Relaxed structures: ScInSe2

In ScInSe2, one Se atom in 14 (site 2 of 2) was replaced by P or Br. All runs used one cell of 28 atoms, in which the atoms and the lattice relaxed.

ScInSe2 (R3m), relaxed in N12 (VASP):
{"group": "R3m", "cell": {"a": 3.815, "c": 23.227}, "sites": [["In", "3a", 0, 0, 0.167], ["Sc", "3a", 0, 0, 0], ["Se", "3a", 0, 0, 0.3999], ["Se", "3a", 0, 0, 0.6016]]}

P substituting for Se (site 2 of 2) in ScInSe2 (R3m), 1 in 14, relaxed in r2SCAN (our DFT code):
{"group": "R3", "cell": {"a": 10.306, "c": 23.325}, "sites": [["In", "3a", 0, 0, 0.9814], ["In", "9b", 0.047, 0.8155, 0.6222], ["In", "9b", 0.1425, 0.4262, 0.9863], ["P", "3a", 0, 0, 0.5445], ["Sc", "3a", 0, 0, 0.1445], ["Sc", "9b", 0.0474, 0.812, 0.8072], ["Sc", "9b", 0.1474, 0.4321, 0.1466], ["Se", "3a", 0, 0, 0.743], ["Se", "9b", 0.0437, 0.8059, 0.2085], ["Se", "9b", 0.048, 0.8123, 0.4117], ["Se", "9b", 0.1406, 0.431, 0.7454], ["Se", "9b", 0.1445, 0.4298, 0.5411]]}

P substituting for Se (site 2 of 2) in ScInSe2 (R3m), 1 in 14, relaxed in PBEsol (our DFT code):
{"group": "R3", "cell": {"a": 10.127, "c": 22.711}, "sites": [["In", "3a", 0, 0, 0.8783], ["In", "9b", 0.0495, 0.2386, 0.5439], ["In", "9b", 0.1506, 0.7129, 0.894], ["P", "3a", 0, 0, 0.3116], ["Sc", "3a", 0, 0, 0.7141], ["Sc", "9b", 0.0476, 0.2328, 0.3778], ["Sc", "9b", 0.1443, 0.7145, 0.7156], ["Se", "3a", 0, 0, 0.1159], ["Se", "9b", 0.0446, 0.2379, 0.7808], ["Se", "9b", 0.0471, 0.2366, 0.9801], ["Se", "9b", 0.1412, 0.7111, 0.3132], ["Se", "9b", 0.1441, 0.7148, 0.1144]]}

P substituting for Se (site 2 of 2) in ScInSe2 (R3m), 1 in 14, relaxed in N12 (VASP):
{"group": "R3", "cell": {"a": 10.095, "c": 23.039}, "sites": [["In", "3a", 0, 0, 0.59], ["In", "9b", 0.0489, 0.2394, 0.2555], ["In", "9b", 0.1538, 0.7123, 0.6121], ["P", "3a", 0, 0, 0.0285], ["Sc", "3a", 0, 0, 0.428], ["Sc", "9b", 0.0479, 0.2328, 0.092], ["Sc", "9b", 0.1444, 0.7137, 0.4298], ["Se", "3a", 0, 0, 0.8286], ["Se", "9b", 0.0447, 0.2374, 0.4934], ["Se", "9b", 0.0474, 0.2371, 0.696], ["Se", "9b", 0.1406, 0.7112, 0.0289], ["Se", "9b", 0.1443, 0.7149, 0.8272]]}

Br substituting for Se (site 2 of 2) in ScInSe2 (R3m), 1 in 14, relaxed in r2SCAN (our DFT code) (doubtful):
{"group": "R3", "cell": {"a": 10.221, "c": 24.823}, "sites": [["Br", "3a", 0, 0, 0.9647], ["In", "3a", 0, 0, 0.386], ["In", "9b", 0.0401, 0.7983, 0.094], ["In", "9b", 0.1362, 0.4273, 0.3853], ["Sc", "3a", 0, 0, 0.5692], ["Sc", "9b", 0.0469, 0.8055, 0.2406], ["Sc", "9b", 0.1339, 0.4193, 0.5673], ["Se", "3a", 0, 0, 0.1777], ["Se", "9b", 0.0468, 0.8088, 0.8435], ["Se", "9b", 0.052, 0.8146, 0.6337], ["Se", "9b", 0.1406, 0.4278, 0.9685], ["Se", "9b", 0.1462, 0.4257, 0.1746]]}

Br substituting for Se (site 2 of 2) in ScInSe2 (R3m), 1 in 14, relaxed in PBEsol (our DFT code):
{"group": "R3", "cell": {"a": 10.048, "c": 23.573}, "sites": [["Br", "3a", 0, 0, 0.5376], ["In", "3a", 0, 0, 0.9699], ["In", "9b", 0.0417, 0.8064, 0.6539], ["In", "9b", 0.1419, 0.4278, 0.9695], ["Sc", "3a", 0, 0, 0.1424], ["Sc", "9b", 0.0462, 0.8066, 0.8113], ["Sc", "9b", 0.1334, 0.4181, 0.1388], ["Se", "3a", 0, 0, 0.7456], ["Se", "9b", 0.0471, 0.8096, 0.4096], ["Se", "9b", 0.0523, 0.8125, 0.2082], ["Se", "9b", 0.1406, 0.4257, 0.5424], ["Se", "9b", 0.1474, 0.4284, 0.7413]]}

Br substituting for Se (site 2 of 2) in ScInSe2 (R3m), 1 in 14, relaxed in N12 (VASP):
{"group": "R3", "cell": {"a": 10.024, "c": 23.951}, "sites": [["Br", "3a", 0, 0, 0.9656], ["In", "3a", 0, 0, 0.3958], ["In", "9b", 0.0413, 0.8047, 0.085], ["In", "9b", 0.1417, 0.4281, 0.3965], ["Sc", "3a", 0, 0, 0.5709], ["Sc", "9b", 0.0461, 0.806, 0.2397], ["Sc", "9b", 0.1322, 0.4169, 0.5673], ["Se", "3a", 0, 0, 0.1755], ["Se", "9b", 0.047, 0.8098, 0.84], ["Se", "9b", 0.0523, 0.8129, 0.6351], ["Se", "9b", 0.1406, 0.4266, 0.9692], ["Se", "9b", 0.1471, 0.4284, 0.1715]]}
